Tetragonal SiMoN2 from first principles

SiMoN2 was built from TiMoN2 (P4/mmm; itself made from TiN by substitution) by replacing Ti by Si.

The geometry is from r2SCAN (VASP, 520 eV cutoff) under symmetry constraints. Values from PBEsol (VASP) and the machine-learned potential PET-OMAD-S follow a separate relaxation.

Computing times, on virtual CPUs of a shared Intel Xeon server
Method | k-points | One run
r2SCAN (VASP) | 13×13×9 | not given
r2SCAN (GPAW) | 13×13×9 | 2.5 min on 4 CPUs
PBEsol (VASP) | 13×13×9 | not given
revTPSS (VASP) | 13×13×9 | not given
PET-OMAD-S | n/a | under 1 s on 1 CPU
One run is the wall time to compute the 4-atom cell from scratch, at fixed geometry with those k-points, plus any analysis of its bands, orbitals and charges, which differs between methods.

A machine-learned potential finds that this structure, once disturbed, distorts and gains at least 499 meV per atom. r2SCAN: This metal's shear constants change too much with the k-mesh or smearing to give. The Fermi velocity is from interpolated bands, which at times puts it 10 to 20% too low. The density of states is a broadened average over interpolated bands, and can be 20% or more from the value at the Fermi level itself.

The crystal is tetragonal (P4/mmm). Its primitive cell in extended XYZ format, in Å:
4
Lattice="3.0203 0 0 0 3.0203 0 0 0 4.3415" pbc="T T T"
N 0 0 2.171
N 1.51 1.51 0
Si 1.51 1.51 2.171
Mo 0 0 0

Formation energy (eV/atom): r2SCAN gives 0.197, PBEsol gives −0.013, PET-OMAD-S gives −0.024
Volume per atom (Å³): r2SCAN gives 9.90, PBEsol gives 9.68, PET-OMAD-S gives 9.56
Bulk modulus (GPa): r2SCAN gives 252, PBEsol gives 264
Density of states at E_F (states/eV per atom): r2SCAN gives 0.56, PBEsol gives 0.56
Highest phonon at Γ (cm⁻¹): PBEsol gives 474, PET-OMAD-S gives 500
Mean Fermi velocity (10⁵ m/s): r2SCAN gives 6.0, PBEsol gives 6.0

It has no band gap in r2SCAN, and the states at the Fermi level are mainly Mo d.

At 0 K, PBEsol finds it unstable, with imaginary vibration at the zone centre (down to 384i cm⁻¹). In r2SCAN it is unstable against its elements.